Computed properties of Au2ZnSiTe4 (I-4)

Au2ZnSiTe4 was modelled from Cu2ZnGeTe4 (I-4) by replacing Cu by Au, then replacing Ge by Si.

The geometry is from r2SCAN (our DFT code, 500 eV cutoff) under symmetry constraints. Values from the hybrid HSE06 (VASP), PBEsol (our DFT code) and the machine-learned potential PET-OMAD-S follow a separate relaxation.

Computing times, on virtual CPUs of a shared AMD EPYC server
Method | k-points | One run
r2SCAN (our DFT code) | 6×6×6 | 2.2 min on 1 CPU
PBEsol (our DFT code) | 6×6×6 | 86 s on 1 CPU
r2SCAN+D3(BJ) (GPAW) | 6×6×6 | not given
B3PW91 (VASP) | 3×3×3 | not given
HSE06 (VASP) | 3×3×3 | not given
PET-OMAD-S | n/a | under 1 s on 1 CPU
One run is the wall time to compute the 8-atom cell from scratch, at fixed geometry with those k-points, plus any analysis of its bands, orbitals and charges, which differs between methods. Semilocal runs correct the energies, forces and stresses of B3PW91 (VASP) and HSE06 (VASP) for a coarse k-mesh, and a single run's time leaves them out.

Spin-orbit coupling is left out of the properties listed below, though the crystal holds Te. The HSE06 k-mesh is coarse, which can put its gap about 0.1 eV off.

data_Au2ZnSiTe4
_symmetry_space_group_name_H-M 'I-4'
_symmetry_Int_Tables_number 82
_cell_length_a 6.215
_cell_length_b 6.215
_cell_length_c 12.096
_cell_angle_alpha 90
_cell_angle_beta 90
_cell_angle_gamma 90
loop_
_atom_site_label
_atom_site_fract_x
_atom_site_fract_y
_atom_site_fract_z
Au1 0 0 0
Au2 0.5 0 0.25
Zn1 0 0 0.5
Si1 0 0.5 0.25
Te1 0.2323 0.2579 0.3729

Zn has 4 Te at 2.65 Å; Si has 4 Te at 2.56 Å.

Property | Method and value
Band gap (eV) | r2SCAN gives 0.16, HSE06 gives 0.65, PBEsol gives 0.00
Formation energy (eV/atom) | r2SCAN gives −0.156, HSE06 gives −0.216, PBEsol gives −0.082, PET-OMAD-S gives −0.057
Volume per atom (Å³) | r2SCAN gives 29.20, HSE06 gives 29.24, PBEsol gives 28.57, PET-OMAD-S gives 28.76
Bulk modulus (GPa) | PBEsol gives 58
Harmonic-mean electron mass (m_e) | HSE06 gives 0.058
Harmonic-mean hole mass (m_e) | HSE06 gives 0.14

The r2SCAN gap is so narrow that the bands may be crossed or inverted.

At 0 K, r2SCAN finds no imaginary vibration at the zone centre, though optPBE-vdW in the program VASP finds a vibration that is very soft or unstable.